Relaxed structures: InGa6As7

Hydrostatic pressure was applied to InGa6As7. The atoms and the lattice relaxed at each pressure.

InGa6As7 (R3m), at 2 GPa, relaxed in PBEsol (VASP):
{"group": "R3m", "cell": {"a": 4.008, "c": 68.86}, "sites": [["As", "3a", 0, 0, 0.108], ["As", "3a", 0, 0, 0.2483], ["As", "3a", 0, 0, 0.3945], ["As", "3a", 0, 0, 0.5349], ["As", "3a", 0, 0, 0.6813], ["As", "3a", 0, 0, 0.8214], ["As", "3a", 0, 0, 0.9618], ["Ga", "3a", 0, 0, 0.1433], ["Ga", "3a", 0, 0, 0.2837], ["Ga", "3a", 0, 0, 0.4298], ["Ga", "3a", 0, 0, 0.5702], ["Ga", "3a", 0, 0, 0.7164], ["Ga", "3a", 0, 0, 0.8567], ["In", "3a", 0, 0, 0.9996]]}

InGa6As7 (R3m), at 4 GPa, relaxed in PBEsol (VASP):
{"group": "R3m", "cell": {"a": 3.974, "c": 68.311}, "sites": [["As", "3a", 0, 0, 0.108], ["As", "3a", 0, 0, 0.2483], ["As", "3a", 0, 0, 0.3946], ["As", "3a", 0, 0, 0.5349], ["As", "3a", 0, 0, 0.6814], ["As", "3a", 0, 0, 0.8214], ["As", "3a", 0, 0, 0.9618], ["Ga", "3a", 0, 0, 0.1433], ["Ga", "3a", 0, 0, 0.2836], ["Ga", "3a", 0, 0, 0.4299], ["Ga", "3a", 0, 0, 0.5702], ["Ga", "3a", 0, 0, 0.7165], ["Ga", "3a", 0, 0, 0.8567], ["In", "3a", 0, 0, 0.9995]]}

InGa6As7 (R3m), at 6 GPa, relaxed in PBEsol (VASP):
{"group": "R3m", "cell": {"a": 3.943, "c": 67.819}, "sites": [["As", "3a", 0, 0, 0.108], ["As", "3a", 0, 0, 0.2483], ["As", "3a", 0, 0, 0.3946], ["As", "3a", 0, 0, 0.5349], ["As", "3a", 0, 0, 0.6815], ["As", "3a", 0, 0, 0.8214], ["As", "3a", 0, 0, 0.9617], ["Ga", "3a", 0, 0, 0.1433], ["Ga", "3a", 0, 0, 0.2836], ["Ga", "3a", 0, 0, 0.4299], ["Ga", "3a", 0, 0, 0.5702], ["Ga", "3a", 0, 0, 0.7165], ["Ga", "3a", 0, 0, 0.8567], ["In", "3a", 0, 0, 0.9994]]}

InGa6As7 (R3m), at 8 GPa, relaxed in PBEsol (VASP):
{"group": "R3m", "cell": {"a": 3.916, "c": 67.376}, "sites": [["As", "3a", 0, 0, 0.0383], ["As", "3a", 0, 0, 0.1786], ["As", "3a", 0, 0, 0.3185], ["As", "3a", 0, 0, 0.4652], ["As", "3a", 0, 0, 0.6054], ["As", "3a", 0, 0, 0.7518], ["As", "3a", 0, 0, 0.8919], ["Ga", "3a", 0, 0, 0.1433], ["Ga", "3a", 0, 0, 0.2834], ["Ga", "3a", 0, 0, 0.4299], ["Ga", "3a", 0, 0, 0.5701], ["Ga", "3a", 0, 0, 0.7165], ["Ga", "3a", 0, 0, 0.8567], ["In", "3a", 0, 0, 0.0007]]}
